Relaxed structures: Pb8SeTe7

The amount of Sb in Pb8SeTe7 was varied, by putting it in place of one Pb atom (site 2 of 4) in cells of 32 and 16 atoms. In each cell the atoms and the lattice relaxed.

Pb8SeTe7 (C2/m), relaxed in AM05 (SIESTA):
{"group": "C2/m", "cell": {"a": 29.905, "b": 4.562, "c": 7.9, "beta": 95.04}, "sites": [["Pb", "4i", 0.0585, 0, 0.176], ["Pb", "4i", 0.0608, 0.5, 0.6972], ["Pb", "4i", 0.1854, 0, 0.5563], ["Pb", "4i", 0.1877, 0.5, 0.0678], ["Se", "2b", 0, 0.5, 0], ["Te", "2c", 0, 0, 0.5], ["Te", "4i", 0.1213, 0.5, 0.3726], ["Te", "4i", 0.1252, 0, 0.876], ["Te", "4i", 0.2489, 0.5, 0.7478]]}

Sb substituting for Pb (site 2 of 4) in Pb8SeTe7 (C2/m), 6.25% Sb, relaxed in PBE (Quantum ESPRESSO):
32
Lattice="9.1852 0.0915 -0.053 4.5125 -8.0091 -0.0515 -2.1967 1.2652 -14.8674" pbc="T T T"
Se 4.597 -6.705 -14.907
Pb 2.345 -5.507 -13.19
Pb 6.9 -5.442 -13.216
Pb 0.062 -1.304 -13.088
Pb 4.645 -1.293 -13.094
Te 4.635 -4.007 -11.285
Te 9.18 -3.956 -11.3
Te 2.364 -0.003 -11.2
Te 6.95 0.022 -11.185
Pb 9.168 -6.61 -9.386
Pb 2.312 -2.742 -9.377
Pb 6.949 -2.723 -9.41
Pb 4.58 -6.671 -9.339
Te 2.285 -5.356 -7.456
Te 6.883 -5.377 -7.417
Te 0.108 -1.331 -7.393
Te 4.52 -1.263 -7.407
Pb 4.59 -3.973 -5.581
Pb 9.177 -3.926 -5.606
Sb 2.338 -0.05 -5.579
Pb 6.918 0.004 -5.608
Te 9.071 -6.664 -3.85
Te 4.623 -6.717 -3.831
Te 6.883 -2.617 -3.656
Te 2.287 -2.547 -3.727
Pb 6.848 -5.399 -1.855
Pb 11.428 -5.396 -1.864
Pb 4.607 -1.243 -1.792
Pb 9.186 -1.189 -1.81
Se 11.404 -7.892 -0.118
Te 4.528 -3.988 -0.058
Te 9.17 -3.939 -0.099

Sb substituting for Pb (site 2 of 4) in Pb8SeTe7 (C2/m), 6.25% Sb, relaxed in AM05 (SIESTA):
32
Lattice="9.0989 0.0985 -0.058 4.4631 -7.9246 -0.0516 -2.166 1.2544 -14.7073" pbc="T T T"
Se 4.564 -6.64 -14.754
Pb 6.845 -5.379 -13.071
Pb 2.315 -5.431 -13.036
Pb 4.607 -1.237 -12.98
Pb 0.071 -1.281 -12.944
Te 4.599 -3.965 -11.172
Te 9.1 -3.913 -11.194
Te 2.347 -0.011 -11.066
Te 6.894 0.022 -11.061
Pb 9.088 -6.525 -9.285
Pb 2.299 -2.718 -9.286
Pb 6.871 -2.675 -9.303
Pb 4.534 -6.58 -9.248
Te 2.263 -5.308 -7.363
Te 6.82 -5.322 -7.332
Te 0.109 -1.323 -7.325
Te 4.491 -1.262 -7.349
Pb 6.854 0.006 -5.561
Pb 4.545 -3.915 -5.508
Pb 9.093 -3.869 -5.538
Sb 2.305 -0.03 -5.543
Te 4.574 -6.658 -3.796
Te 8.986 -6.595 -3.818
Te 2.263 -2.552 -3.664
Te 6.821 -2.593 -3.614
Pb 11.313 -5.282 -1.894
Pb 6.782 -5.335 -1.839
Pb 4.56 -1.215 -1.766
Pb 9.1 -1.161 -1.781
Se 11.29 -7.819 -0.115
Te 4.483 -3.951 -0.058
Te 9.078 -3.906 -0.093

Sb substituting for Pb (site 2 of 4) in Pb8SeTe7 (C2/m), 12.5% Sb, relaxed in PBE (Quantum ESPRESSO):
16
Lattice="4.5938 0 0 0 8.0611 -0.0145 -2.2969 -1.3642 14.8041" pbc="T T T"
Se 2.297 -0.003 0.033
Pb 0 1.226 1.721
Pb 2.297 5.504 1.741
Te 2.297 2.702 3.68
Te 0 6.696 3.678
Pb 2.297 0.047 5.533
Pb 0 3.941 5.515
Te 0 1.304 7.458
Te 2.297 5.46 7.548
Sb 0 6.668 9.243
Pb 2.297 2.7 9.299
Te 2.297 -0.129 10.98
Te 0 4.068 11.159
Pb 0 1.305 12.942
Pb 2.297 5.431 13.055
Te 2.297 2.625 14.738

Sb substituting for Pb (site 2 of 4) in Pb8SeTe7 (C2/m), 12.5% Sb, relaxed in AM05 (SIESTA):
16
Lattice="4.5529 0 0 0 7.9971 -0.0085 -2.2765 -1.3427 14.5991" pbc="T T T"
Se 2.276 0.009 0.018
Pb 0 1.231 1.722
Pb 2.276 5.444 1.729
Te 2.276 2.692 3.612
Te 0 6.642 3.637
Pb 2.276 0.047 5.461
Pb 0 3.921 5.458
Te 0 1.301 7.354
Te 2.276 5.416 7.416
Sb 0 6.617 9.121
Pb 2.276 2.689 9.177
Te 2.276 -0.116 10.822
Te 0 4.04 11.008
Pb 0 1.287 12.77
Pb 2.276 5.403 12.891
Te 2.276 2.614 14.534
